Relaxed structures: Hf2ZrTiS8

Shear strain was applied to Hf2ZrTiS8 between [010] and [001]. The strain is the decrease of the right angle between them, in hundredths of a radian. Indices refer to the conventional cell of the ordered crystal (P2/m). Only the atoms relaxed in the strained cells.

Hf2ZrTiS8 (P2/m), +1.12% shear strain between [010] and [001], relaxed in PBE+D3(BJ) (GPAW):
{"group": "P-1", "cell": {"a": 3.56, "b": 6.161, "c": 11.368, "alpha": 89.95, "beta": 89.36, "gamma": 90.0}, "sites": [["Hf", "1e", 0.5, 0.5, 0], ["Hf", "1h", 0.5, 0.5, 0.5], ["S", "2i", 0.0042, 0.3224, 0.8742], ["S", "2i", 0.0045, 0.3353, 0.3692], ["S", "2i", 0.4956, 0.1681, 0.6307], ["S", "2i", 0.4959, 0.1557, 0.1227], ["Ti", "1a", 0, 0, 0], ["Zr", "1b", 0, 0, 0.5]]}

Hf2ZrTiS8 (P2/m), +2.25% shear strain between [010] and [001], relaxed in PBE+D3(BJ) (GPAW):
{"group": "P-1", "cell": {"a": 3.56, "b": 6.161, "c": 11.368, "alpha": 89.95, "beta": 88.71, "gamma": 90.0}, "sites": [["Hf", "1e", 0.5, 0.5, 0], ["Hf", "1h", 0.5, 0.5, 0.5], ["S", "2i", 0.0085, 0.3225, 0.8742], ["S", "2i", 0.0089, 0.3353, 0.3692], ["S", "2i", 0.4911, 0.168, 0.6307], ["S", "2i", 0.4918, 0.1557, 0.1227], ["Ti", "1a", 0, 0, 0], ["Zr", "1b", 0, 0, 0.5]]}

Hf2ZrTiS8 (P2/m), +3.38% shear strain between [010] and [001], relaxed in PBE+D3(BJ) (GPAW):
{"group": "P-1", "cell": {"a": 3.56, "b": 6.161, "c": 11.369, "alpha": 89.95, "beta": 88.06, "gamma": 90.0}, "sites": [["Hf", "1e", 0.5, 0.5, 0], ["Hf", "1h", 0.5, 0.5, 0.5], ["S", "2i", 0.0128, 0.3225, 0.8742], ["S", "2i", 0.0135, 0.3354, 0.3692], ["S", "2i", 0.4867, 0.168, 0.6307], ["S", "2i", 0.4876, 0.1557, 0.1227], ["Ti", "1a", 0, 0, 0], ["Zr", "1b", 0, 0, 0.5]]}
